Computed properties of ScInSiGeO7 (C2)

This crystal was built from ScInGe2O7 (C2; itself made from In2Si2O7 by substitution) by replacing 50% of the Ge by Si in an ordered pattern, then rearranging the Si and Ge atoms into a pattern of space group C2.

Structure relaxed by r2SCAN in the program VASP. Also run on that structure: the hybrid r2SCAN0 (VASP). Relaxed separately: PBE (VASP).

Computing times, on virtual CPUs of a shared server
Method | k-points | One run
r2SCAN (VASP) | 4×4×4 | not given
r2SCAN (GPAW) | 4×4×4 | 44 min on 8 CPUs
PBE (VASP) | 4×4×4 | not given
LAK (VASP) | 4×4×4 | not given
r2SCAN0 (VASP) | 2×2×2 | not given
One run is the wall time to compute the 22-atom cell from scratch, at fixed geometry with those k-points, plus any analysis of its bands, orbitals and charges, which differs between methods.

Band gap (eV): r2SCAN gives 3.98, r2SCAN0 gives 6.29, PBE gives 3.14
Formation energy (eV/atom): r2SCAN gives −2.662, PBE gives −2.389
Volume per atom (Å³): r2SCAN gives 12.29, PBE gives 12.64
Harmonic-mean electron mass (m_e): r2SCAN gives 0.447, PBE gives 0.431

In r2SCAN the gap is direct in this ordered cell; the valence edge is mainly O p; the conduction edge is mainly In s and O s.

At 0 K, the machine-learned potential SevenNet-l3i5 finds no imaginary vibration at the zone centre.

The crystal is monoclinic, C2 (No. 5), with a = 10.436 Å, b = 8.689 Å, c = 6.615 Å, β = 115.6°. Its sites are O 4c (0.1006, 0.330, 0.855), 4c (0.1103, 0.843, 0.368), 4c (0.1125, 0.152, 0.387), 4c (0.3975, 0.166, 0.131), 4c (0.2318, 0.484, 0.250), 4c (0.1312, 0.996, 0.021), 4c (0.1449, 0.496, 0.555); Sc 2a (0, 0.812, 0), 2b (0, 0.302, 1/2); Si 4c (0.2915, 0.496, 0.519); Ge 4c (0.2999, 0.997, 0.030); In 2a (0, 0.189, 0), 2b (0, 0.694, 1/2). Sc has 6 O at 2.07 to 2.21 Å; In has 6 O at 2.10 to 2.33 Å; Si has 4 O at 1.61 to 1.65 Å.